Crystal record: NaTaN2 (I-42d)

The starting structure is a calculated one from the Alexandria database (agm002860587).

Method
The geometry is from r2SCAN (VASP, 520 eV cutoff) under symmetry constraints. Single-point runs followed with the hybrid HSE06 (Quantum ESPRESSO). Values from PBEsol (VASP) follow a separate relaxation.

Computing times, on virtual CPUs of a shared AMD EPYC server
Method | k-points | One run
r2SCAN (VASP) | 7×7×7 | not given
PBEsol (VASP) | 7×7×7 | not given
LAK (VASP) | 7×7×7 | not given
MS-B86bl (VASP) | 7×7×7 | not given
HSE06 (Quantum ESPRESSO) | 4×4×4 | 24 min on 16 CPUs
DD-r2SCANH (VASP) | 4×4×4 | not given
HSE06+BSE (VASP) | 6×6×6 | not given
One run is the wall time to compute the 8-atom cell from scratch, at fixed geometry with those k-points, plus any analysis of its bands, orbitals and charges, which differs between methods. One run of DD-r2SCANH (VASP) leaves out the run for its permittivity. The time of a method with +BSE in its name includes its semilocal bands and screening, but not the run whose gap it borrows.

For the thermal conductivity, force constants were fitted to randomly displaced supercells, with k-meshes of their own, for the phonons' Boltzmann equation with three-phonon, four-phonon and isotope scattering. The crystal is perfect, ordered and at its 0 K volume, and conduction and scattering by electrons are left out. With r2SCAN or PBEsol, half of about 90 measured crystals came within a fifth and nine in ten within a factor of 2, not counting the softest and most anharmonic, for which no value is given. Where no program gave Born charges under r2SCAN, PBEsol's were used, which in eleven tests changed a value by up to 4%. A learned potential lacks long-range dipole forces, and is typically 10 to 25% from DFT.

Properties
Property | r2SCAN | HSE06 | PBEsol
Band gap (eV) | 3.07 | 3.76 | 2.67
Formation energy (eV/atom) | −1.117 | n/a | −0.952
Volume per atom (Å³) | 15.62 | n/a | 15.58
Mean lattice thermal conductivity at 300 K (W/(m K)) | 9.05 | n/a | 7.76
Mean static permittivity | n/a | n/a | 10.7

In r2SCAN the gap is indirect; the valence edge is mainly N p; the conduction edge is mainly Ta d. Excitons were added by the Bethe-Salpeter equation (HSE06+BSE, in VASP), on r2SCAN bands moved rigidly to the gap of HSE06. In tests, such excitons' binding energies lay 10 to 90% above those of published calculations. The ions are held still. In a polar crystal their screening weakens the real binding, at times severalfold if it is well under 1 eV. The equation's k-mesh and limited bands can put its refractive index 5% off, or 10% near the absorption edge. HSE06's gap is often 1 to 3 eV too narrow in a wide-gap crystal, and about 1 eV in a thin film, which puts the excitons too low by as much, and an index up to 15% too high. In HSE06+BSE, the lowest direct exciton's binding energy is 0.38 eV, the lowest bright exciton's energy is 3.48 eV and the mean refractive index at 589 nm is 2.58. The binding energy counts from the smallest direct gap, and that exciton is bright.

Experiment
A sample of this composition has been made, with a cell that fits R-3m (Cordes, 2019).

Stability
At 0 K, PBEsol finds no imaginary vibration at the zone centre.

Structure
The crystal is tetragonal, I-42d (No. 122), with a = 5.331 Å, c = 8.791 Å. Its sites are N 8d (1/4, 0.166, 0.375); Na 4a (0, 0, 0); Ta 4b (0, 0, 1/2).